Crystal record: BiCuHfS4 (Imma)

This crystal was modelled from ScCuHfS4 (Imma) by replacing Sc by Bi.

Method
We optimised the atoms and lattice with plane-wave r2SCAN in our DFT code, keeping the symmetry. We then ran the hybrid HSE06 (VASP) on the result.

Computing times, on virtual CPUs of a shared AMD EPYC server
Method | k-points | One run
r2SCAN (our DFT code) | 5×5×5 | 97 s on 1 CPU
r2SCAN+D3(BJ)-ATM (our DFT code) | 5×5×5 | 72 s on 2 CPUs
HSE06 (VASP) | 3×3×3 | not given
PBE0+SOC (our DFT code) | 3×3×3 | 3.6 min on 8 CPUs
One run is the wall time to compute the 14-atom cell from scratch, at fixed geometry with those k-points, plus any analysis of its bands, orbitals and charges, which differs between methods.

Spin-orbit coupling is left out of the properties listed below, though the crystal holds Bi. The formation energy's elemental references include the S8 molecule. For the thermal conductivity, force constants were fitted to randomly displaced supercells, with k-meshes of their own, for the phonons' Boltzmann equation with three-phonon, four-phonon and isotope scattering. The crystal is perfect, ordered and at its 0 K volume, and conduction and scattering by electrons are left out. With r2SCAN or PBEsol, half of about 90 measured crystals came within a fifth and nine in ten within a factor of 2, not counting the softest and most anharmonic, for which no value is given. Heat that tunnels between modes is added, by Wigner's formula. Where vibrations are sensitive to thermal motion, as here, PBEsol has typically come out a sixth too low. A learned potential lacks long-range dipole forces, and is typically 10 to 25% from DFT.

Properties
Property | r2SCAN | HSE06
Band gap (eV) | 0.63 | 1.17
Formation energy (eV/atom) | −0.981 | n/a
Volume per atom (Å³) | 22.14 | n/a
Mean lattice thermal conductivity at 300 K (W/(m K)) | 2.11 | n/a

In r2SCAN the gap is indirect; the valence edge is mainly S p and Cu d; the conduction edge is mainly Hf d. PBEsol in our DFT code disagrees on the mean lattice thermal conductivity at 300 K, giving 3.73 W/(m K). The machine-learned potential PET-OMAD-S disagrees on the mean lattice thermal conductivity at 300 K, giving 3.44 W/(m K).

Stability
At 0 K, r2SCAN finds no imaginary vibration at the zone centre.

Structure
data_BiCuHfS4
_symmetry_space_group_name_H-M 'Imma'
_symmetry_Int_Tables_number 74
_cell_length_a 7.491
_cell_length_b 7.589
_cell_length_c 10.904
_cell_angle_alpha 90
_cell_angle_beta 90
_cell_angle_gamma 90
loop_
_atom_site_label
_atom_site_fract_x
_atom_site_fract_y
_atom_site_fract_z
S1 0 0.0138 0.2552
S2 0.2676 0.25 0.0175
Bi1 0 0 0
Cu1 0 0.25 0.6215
Hf1 0.25 0.25 0.25